Computed properties of Zr4CoAg (P4/mcc)

The starting structure is a calculated one from the Alexandria database (agm003750612).

How was it computed?
r2SCAN: meta-GGA DFT (our DFT code), gave the structure
PBEsol: plane-wave DFT (our DFT code), relaxed for itself
MACE-MPA-0: machine-learned potential, relaxed for itself

Computing times, on virtual CPUs of a shared AMD EPYC server
Method | k-points | One run
r2SCAN (our DFT code) | 4×4×5 | 53 s on 1 CPU
r2SCAN (VASP) | 4×4×5 | not given
PBEsol (our DFT code) | 4×4×5 | 27 s on 1 CPU
r2SCAN+rVV10 (our DFT code) | 4×4×5 | 32 s on 1 CPU
HISS (our DFT code) | 2×2×3 | 2.8 min on 1 CPU
HSE06 (VASP) | 2×2×3 | not given
MACE-MPA-0 | n/a | under 1 s on 1 CPU
One run is the wall time to compute the 12-atom cell from scratch, at fixed geometry with those k-points, plus any analysis of its bands, orbitals and charges, which differs between methods.

The properties listed below are for a state with no moment on Co.

Where are the atoms?
The crystal is tetragonal (P4/mcc). Its primitive cell in POSCAR format:
Zr4CoAg
1.0
6.6147 0 0
0 6.6147 0
0 0 5.4451
Co Zr Ag
2 8 2
Direct
0 0 0.25
0 0 0.75
0.1443 0.3196 0
0.8557 0.6804 0
0.6804 0.1443 0
0.3196 0.8557 0
0.1443 0.6804 0.5
0.8557 0.3196 0.5
0.6804 0.8557 0.5
0.3196 0.1443 0.5
0.5 0.5 0.25
0.5 0.5 0.75

What does the calculation predict?
Property | r2SCAN | PBEsol | MACE-MPA-0
Formation energy (eV/atom) | −0.109 | −0.177 | −0.146
Volume per atom (Å³) | 19.85 | 19.16 | 20.17
Bulk modulus (GPa) | n/a | 118 | 102
Shear modulus (GPa) | n/a | 19 | 24
Debye temperature from elasticity (K) | n/a | 199 | 226
Highest TO phonon at Γ (cm⁻¹) | n/a | 236 | 201

It has no band gap in r2SCAN. The hybrid HSE06 in our DFT code has no result, as its electronic state failed the program's own checks.

What is known of its stability?
At 0 K, PBEsol finds no imaginary vibration at the zone centre.